Relaxed structures: Nb2Pd3

A uniaxial stress strained Nb2Pd3 along [010]. Positive strain is tensile. The atoms and the rest of the lattice relaxed, so that the only stress is the imposed one.

Nb2Pd3 (Immm), relaxed in r2SCAN+SOC:
{"group": "Immm", "cell": {"a": 2.791, "b": 3.997, "c": 14.208}, "sites": [["Nb", "4i", 0, 0, 0.3942], ["Pd", "2a", 0, 0, 0], ["Pd", "4i", 0, 0, 0.1996]]}

Nb2Pd3 (Immm), relaxed in HSE06:
{"group": "Immm", "cell": {"a": 2.779, "b": 3.982, "c": 14.207}, "sites": [["Nb", "4i", 0, 0, 0.394], ["Pd", "2a", 0, 0, 0], ["Pd", "4i", 0, 0, 0.1993]]}

Nb2Pd3 (Immm), -3% uniaxial strain along [010], relaxed in r2SCAN:
{"group": "Immm", "cell": {"a": 2.82, "b": 3.877, "c": 14.428}, "sites": [["Nb", "4i", 0, 0, 0.3941], ["Pd", "2a", 0, 0, 0], ["Pd", "4i", 0, 0, 0.1993]]}

Nb2Pd3 (Immm), -3% uniaxial strain along [010], relaxed in PBEsol:
{"group": "Immm", "cell": {"a": 2.803, "b": 3.857, "c": 14.276}, "sites": [["Nb", "4i", 0, 0, 0.3943], ["Pd", "2a", 0, 0, 0], ["Pd", "4i", 0, 0, 0.1993]]}

Nb2Pd3 (Immm), -3% uniaxial strain along [010], relaxed in r2SCAN+SOC:
{"group": "Immm", "cell": {"a": 2.82, "b": 3.878, "c": 14.425}, "sites": [["Nb", "4i", 0, 0, 0.3941], ["Pd", "2a", 0, 0, 0], ["Pd", "4i", 0, 0, 0.1994]]}

Nb2Pd3 (Immm), -3% uniaxial strain along [010], relaxed in HSE06:
{"group": "Immm", "cell": {"a": 2.805, "b": 3.862, "c": 14.434}, "sites": [["Nb", "4i", 0, 0, 0.394], ["Pd", "2a", 0, 0, 0], ["Pd", "4i", 0, 0, 0.1991]]}

Nb2Pd3 (Immm), -1.5% uniaxial strain along [010], relaxed in r2SCAN:
{"group": "Immm", "cell": {"a": 2.805, "b": 3.937, "c": 14.315}, "sites": [["Nb", "4i", 0, 0, 0.3941], ["Pd", "2a", 0, 0, 0], ["Pd", "4i", 0, 0, 0.1994]]}

Nb2Pd3 (Immm), -1.5% uniaxial strain along [010], relaxed in PBEsol:
{"group": "Immm", "cell": {"a": 2.788, "b": 3.916, "c": 14.169}, "sites": [["Nb", "4i", 0, 0, 0.3943], ["Pd", "2a", 0, 0, 0], ["Pd", "4i", 0, 0, 0.1994]]}

Nb2Pd3 (Immm), -1.5% uniaxial strain along [010], relaxed in r2SCAN+SOC:
{"group": "Immm", "cell": {"a": 2.805, "b": 3.938, "c": 14.313}, "sites": [["Nb", "4i", 0, 0, 0.3941], ["Pd", "2a", 0, 0, 0], ["Pd", "4i", 0, 0, 0.1995]]}

Nb2Pd3 (Immm), -1.5% uniaxial strain along [010], relaxed in HSE06:
{"group": "Immm", "cell": {"a": 2.792, "b": 3.922, "c": 14.319}, "sites": [["Nb", "4i", 0, 0, 0.394], ["Pd", "2a", 0, 0, 0], ["Pd", "4i", 0, 0, 0.1992]]}

Nb2Pd3 (Immm), +1.5% uniaxial strain along [010], relaxed in r2SCAN:
{"group": "Immm", "cell": {"a": 2.778, "b": 4.057, "c": 14.111}, "sites": [["Nb", "4i", 0, 0, 0.3943], ["Pd", "2a", 0, 0, 0], ["Pd", "4i", 0, 0, 0.1997]]}

Nb2Pd3 (Immm), +1.5% uniaxial strain along [010], relaxed in PBEsol:
{"group": "Immm", "cell": {"a": 2.76, "b": 4.036, "c": 13.978}, "sites": [["Nb", "4i", 0, 0, 0.3945], ["Pd", "2a", 0, 0, 0], ["Pd", "4i", 0, 0, 0.1995]]}

Nb2Pd3 (Immm), +1.5% uniaxial strain along [010], relaxed in r2SCAN+SOC:
{"group": "Immm", "cell": {"a": 2.778, "b": 4.057, "c": 14.11}, "sites": [["Nb", "4i", 0, 0, 0.3943], ["Pd", "2a", 0, 0, 0], ["Pd", "4i", 0, 0, 0.1997]]}

Nb2Pd3 (Immm), +1.5% uniaxial strain along [010], relaxed in HSE06:
{"group": "Immm", "cell": {"a": 2.767, "b": 4.042, "c": 14.102}, "sites": [["Nb", "4i", 0, 0, 0.3942], ["Pd", "2a", 0, 0, 0], ["Pd", "4i", 0, 0, 0.1996]]}

Nb2Pd3 (Immm), +3% uniaxial strain along [010], relaxed in r2SCAN:
{"group": "Immm", "cell": {"a": 2.765, "b": 4.117, "c": 14.019}, "sites": [["Nb", "4i", 0, 0, 0.3944], ["Pd", "2a", 0, 0, 0], ["Pd", "4i", 0, 0, 0.1998]]}

Nb2Pd3 (Immm), +3% uniaxial strain along [010], relaxed in PBEsol:
{"group": "Immm", "cell": {"a": 2.747, "b": 4.095, "c": 13.892}, "sites": [["Nb", "4i", 0, 0, 0.3947], ["Pd", "2a", 0, 0, 0], ["Pd", "4i", 0, 0, 0.1997]]}

Nb2Pd3 (Immm), +3% uniaxial strain along [010], relaxed in r2SCAN+SOC:
{"group": "Immm", "cell": {"a": 2.765, "b": 4.117, "c": 14.018}, "sites": [["Nb", "4i", 0, 0, 0.3944], ["Pd", "2a", 0, 0, 0], ["Pd", "4i", 0, 0, 0.1999]]}

Nb2Pd3 (Immm), +3% uniaxial strain along [010], relaxed in HSE06:
{"group": "Immm", "cell": {"a": 2.756, "b": 4.101, "c": 14.006}, "sites": [["Nb", "4i", 0, 0, 0.3943], ["Pd", "2a", 0, 0, 0], ["Pd", "4i", 0, 0, 0.1998]]}

Nb2Pd3 (Immm), +3% uniaxial strain along [010], other dimensions held, relaxed in r2SCAN:
{"group": "Immm", "cell": {"a": 2.791, "b": 4.117, "c": 14.21}, "sites": [["Nb", "4i", 0, 0, 0.394], ["Pd", "2a", 0, 0, 0], ["Pd", "4i", 0, 0, 0.1996]]}

Nb2Pd3 (Immm), +3% uniaxial strain along [010], other dimensions held, relaxed in PBEsol:
{"group": "Immm", "cell": {"a": 2.773, "b": 4.095, "c": 14.071}, "sites": [["Nb", "4i", 0, 0, 0.3942], ["Pd", "2a", 0, 0, 0], ["Pd", "4i", 0, 0, 0.1995]]}

Nb2Pd3 (Immm), +3% uniaxial strain along [010], other dimensions held, relaxed in r2SCAN+SOC:
{"group": "Immm", "cell": {"a": 2.791, "b": 4.117, "c": 14.208}, "sites": [["Nb", "4i", 0, 0, 0.394], ["Pd", "2a", 0, 0, 0], ["Pd", "4i", 0, 0, 0.1997]]}

Nb2Pd3 (Immm), +3% uniaxial strain along [010], other dimensions held, relaxed in HSE06:
{"group": "Immm", "cell": {"a": 2.779, "b": 4.101, "c": 14.207}, "sites": [["Nb", "4i", 0, 0, 0.3939], ["Pd", "2a", 0, 0, 0], ["Pd", "4i", 0, 0, 0.1996]]}
